Relaxed structures: CuBiOTe

Biaxial strain was applied to CuBiOTe in the (100) plane. Positive strain is tensile. Indices refer to the conventional cell of the ordered crystal (P4/nmm). The atoms and the rest of the lattice relaxed, so that the only stress is the imposed one.

CuBiOTe (P4/nmm), -1% biaxial strain in the (100) plane, relaxed in r2SCAN (VASP):
{"group": "Pmmn", "origin": 2, "cell": {"a": 3.99, "b": 4.062, "c": 9.544}, "sites": [["Bi", "2b", 0.25, 0.75, 0.1273], ["Cu", "2a", 0.25, 0.25, 0.5017], ["O", "2a", 0.25, 0.25, 0.0011], ["Te", "2b", 0.25, 0.75, 0.6788]]}

CuBiOTe (P4/nmm), -1% biaxial strain in the (100) plane, relaxed in PBEsol (VASP):
{"group": "Pmmn", "origin": 2, "cell": {"a": 3.96, "b": 4.035, "c": 9.422}, "sites": [["Bi", "2b", 0.25, 0.75, 0.1294], ["Cu", "2a", 0.25, 0.25, 0.5018], ["O", "2a", 0.25, 0.25, 0.0013], ["Te", "2b", 0.25, 0.75, 0.6798]]}

CuBiOTe (P4/nmm), +1% biaxial strain in the (100) plane, relaxed in r2SCAN (VASP):
{"group": "Pmmn", "origin": 2, "cell": {"a": 4.001, "b": 4.07, "c": 9.737}, "sites": [["Bi", "2b", 0.25, 0.75, 0.1254], ["Cu", "2a", 0.25, 0.25, 0.5017], ["O", "2a", 0.25, 0.25, 0.001], ["Te", "2b", 0.25, 0.75, 0.6773]]}

CuBiOTe (P4/nmm), +1% biaxial strain in the (100) plane, relaxed in PBEsol (VASP):
{"group": "Pmmn", "origin": 2, "cell": {"a": 3.967, "b": 4.04, "c": 9.613}, "sites": [["Bi", "2b", 0.25, 0.75, 0.1277], ["Cu", "2a", 0.25, 0.25, 0.5015], ["O", "2a", 0.25, 0.25, 0.0013], ["Te", "2b", 0.25, 0.75, 0.6782]]}

CuBiOTe (P4/nmm), +2% biaxial strain in the (100) plane, relaxed in r2SCAN (VASP):
{"group": "Pmmn", "origin": 2, "cell": {"a": 3.975, "b": 4.11, "c": 9.833}, "sites": [["Bi", "2b", 0.25, 0.75, 0.1244], ["Cu", "2a", 0.25, 0.25, 0.5024], ["O", "2a", 0.25, 0.25, 0.002], ["Te", "2b", 0.25, 0.75, 0.6764]]}

CuBiOTe (P4/nmm), +2% biaxial strain in the (100) plane, relaxed in PBEsol (VASP):
{"group": "Pmmn", "origin": 2, "cell": {"a": 3.936, "b": 4.08, "c": 9.708}, "sites": [["Bi", "2b", 0.25, 0.75, 0.1268], ["Cu", "2a", 0.25, 0.25, 0.5029], ["O", "2a", 0.25, 0.25, 0.0025], ["Te", "2b", 0.25, 0.75, 0.6771]]}

CuBiOTe (P4/nmm), +2% biaxial strain in the (100) plane, other dimensions held, relaxed in r2SCAN (VASP):
{"group": "Pmmn", "origin": 2, "cell": {"a": 4.03, "b": 4.11, "c": 9.833}, "sites": [["Bi", "2b", 0.25, 0.75, 0.1234], ["Cu", "2a", 0.25, 0.25, 0.5013], ["O", "2a", 0.25, 0.25, 0.0011], ["Te", "2b", 0.25, 0.75, 0.6757]]}

CuBiOTe (P4/nmm), +2% biaxial strain in the (100) plane, other dimensions held, relaxed in PBEsol (VASP):
{"group": "Pmmn", "origin": 2, "cell": {"a": 4.0, "b": 4.08, "c": 9.708}, "sites": [["Bi", "2b", 0.25, 0.75, 0.1257], ["Cu", "2a", 0.25, 0.25, 0.5015], ["O", "2a", 0.25, 0.25, 0.0013], ["Te", "2b", 0.25, 0.75, 0.6764]]}
